Trigonal MoCo2Au2 from first principles

This crystal was modelled from MoPd2Au2 (P-3m1) by replacing Pd by Co.

We optimised the atoms and lattice with plane-wave r2SCAN in our DFT code, keeping the symmetry. For comparison we relaxed it with the hybrid HSE06 (our DFT code) and PBEsol (our DFT code).

Computing times, on virtual CPUs of a shared AMD EPYC server
Method | k-points | One run
r2SCAN (our DFT code) | 14×14×3 | 72 s on 1 CPU
PBEsol (our DFT code) | 14×14×3 | 30 s on 1 CPU
r2SCAN+SOC (VASP) | 14×14×3 | not given
LAK (VASP) | 14×14×3 | not given
OFR2 (VASP) | 14×14×3 | not given
HSE06 (our DFT code) | 11×11×3 | 62 s on 6 CPUs
One run is the wall time to compute the 5-atom cell from scratch, at fixed geometry with those k-points, plus any analysis of its bands, orbitals and charges, which differs between methods.

A machine-learned potential finds that this structure, once disturbed, distorts and gains at least 85 meV per atom. r2SCAN tends to overstate a metal's moments. HSE06 tends to make a metal's bands too wide and its moments too large, so a GGA is often nearer to measurement. The density of states is a broadened average over interpolated bands, and can be 20% or more from the value at the Fermi level itself. The spins were started parallel, and another order may lie lower.

The crystal is trigonal (P-3m1). Its primitive cell in fractional coordinates:
a, b, c = 2.76, 2.76, 11.323 Å; α, β, γ = 90°, 90°, 120°
Mo 0 0 0
Co 0.3333 0.6667 0.1859
Co 0.6667 0.3333 0.8141
Au 0.3333 0.6667 0.6174
Au 0.6667 0.3333 0.3826

Property | Method and value
Formation energy (eV/atom) | r2SCAN gives 0.270, HSE06 gives 0.124, PBEsol gives 0.237
Spin moment per atom (μB) | r2SCAN gives 0.69, HSE06 gives 0.82, PBEsol gives 0.35
Volume per atom (Å³) | r2SCAN gives 14.94, HSE06 gives 15.34, PBEsol gives 14.22
Bulk modulus (GPa) | PBEsol gives 180
Density of states at E_F (states/eV per atom) | r2SCAN gives 0.83, HSE06 gives 0.42, PBEsol gives 1.01
Shear modulus (GPa) | PBEsol gives 38

It has no band gap in r2SCAN, and the states at the Fermi level are mainly Co d and Mo d. It has none in HSE06 either.

At 0 K, r2SCAN finds no imaginary vibration at the zone centre, though the machine-learned potential SevenNet-l3i5 finds it unstable, with imaginary vibration at the zone centre (down to 66i cm⁻¹). In r2SCAN it is unstable against its elements.